Crystal record: V3CoP4O16 (Pm)

The starting structure is Materials Project mp-774635.

Method
VASP relaxed the atoms and the lattice in PBE+U, with PBE PAW potentials (O, P, V_pv, Co), a 520 eV cutoff, Gaussian smearing of 0.05 eV, U = 3.25 eV on V d, U = 3.32 eV on Co d and 5×4×2 k-points along the computed cell's own vectors. r2SCAN was run once at that geometry, with no U, from the same starting spins. The spins are collinear and spin–orbit coupling is left out, so no moment has an orbital part. An atom's moment is the part within a sphere round it, so the atoms' moments needn't add up to the cell's. In a test, such moments on V to Ni lay typically 0.2 to 0.4 μB from measured ordered moments. In a test, a search of spin orders like the one below ended with antiparallel spins for three in four known antiferromagnets, and with parallel ones for seven in eight ferromagnets.

Computing times, on virtual CPUs of a shared server
Method | k-points | Work | Runs | Total CPU time
PBE+U (VASP) | 5×4×2 | 1 cell of 24 atoms, relaxed | 20 | 26 h
r2SCAN (VASP) | 5×4×2 | 1 cell of 24 atoms, fixed geometry | 1 | 1.8 h
A total includes any relaxation, mostly from another method's geometry, and further runs for band edges, spin states, other properties or references, whose cells and meshes can differ.

The PBE+U formation energy is against the pure elements, each relaxed by the same method but with no U on V or Co. It includes the fitted corrections of Wang et al. (2021) that the Materials Project uses: −0.687 eV for each O, −1.700 eV for each V and −1.638 eV for each Co. In a test on known compounds, such values lay typically 0.05 eV per atom from measured enthalpies, and over 0.18 in one case of ten. It doesn't show whether the crystal is stable against other compounds.

Results
Property | Method and value
Net spin moment of the 24-atom cell | PBE+U gives 2.00 μB, r2SCAN gives 0.00 μB
Formation energy | PBE+U gives −2.548 eV/atom
Volume | PBE+U gives 12.00 Å³ per atom

In PBE+U the state given has antiparallel spins that don't cancel, and a gap at the computed k-points. Its spins started with sizes of 3 μB on V and 0.6 μB on Co. The crystal was first relaxed from a start with parallel spins, and two other patterns of signs were then tried at that geometry. The lower lay 178 meV per atom of Co or V below the first state, so it was relaxed in its turn and is the one given. The first had parallel spins, with a net moment of 6.00 μB for this cell. An order that wasn't tried may lie lower. The relaxation kept the symmetry of the atoms and their starting spins. Any distortions of under 0.02 Å were then averaged out. r2SCAN reached another spin state than PBE+U did.

Structure
The crystal is monoclinic, Pm (No. 6), with a = 4.900 Å, b = 5.870 Å, c = 10.011 Å, β = 90.8°. These and the sites are of the conventional cell, and the computed one has 24 atoms.

Element | Site | Position | Spin moment in PBE+U (μB) | Spin moment in r2SCAN (μB)
O | 1b | 0.8537, 1/2, 0.5510 | 0.00 | 0.00
O | 2c | 0.7257, 0.3005, 0.3283 | 0.04 | −0.02
O | 1a | 0.7904, 0, 0.6260 | 0.01 | −0.02
O | 1a | 0.7344, 0, 0.1127 | 0.04 | 0.03
O | 2c | 0.7487, 0.2957, 0.8356 | 0.00 | 0.00
O | 1b | 0.6675, 1/2, 0.0589 | 0.00 | 0.00
O | 1a | 0.3455, 0, 0.9466 | 0.02 | −0.02
O | 2c | 0.2884, 0.2112, 0.1670 | 0.04 | −0.04
O | 1b | 0.2949, 1/2, 0.8820 | −0.01 | 0.01
O | 1b | 0.1920, 1/2, 0.3679 | −0.01 | 0.01
O | 2c | 0.2446, 0.2048, 0.6713 | 0.01 | −0.01
O | 1a | 0.1509, 0, 0.4482 | 0.03 | −0.01
P | 1b | 0.8862, 1/2, 0.4000 | 0.00 | 0.00
P | 1b | 0.6012, 1/2, 0.9078 | 0.00 | 0.00
P | 1a | 0.4292, 0, 0.0936 | 0.00 | 0.00
P | 1a | 0.0944, 0, 0.5959 | 0.00 | 0.01
V | 1a | 0.5297, 0, 0.7713 | −1.88 | 1.80
V | 1b | 0.4461, 1/2, 0.2206 | −1.04 | 1.14
V | 1b | 0.0307, 1/2, 0.7313 | 1.89 | −1.84
Co | 1a | 0.9381, 0, 0.2819 | 2.76 | −1.02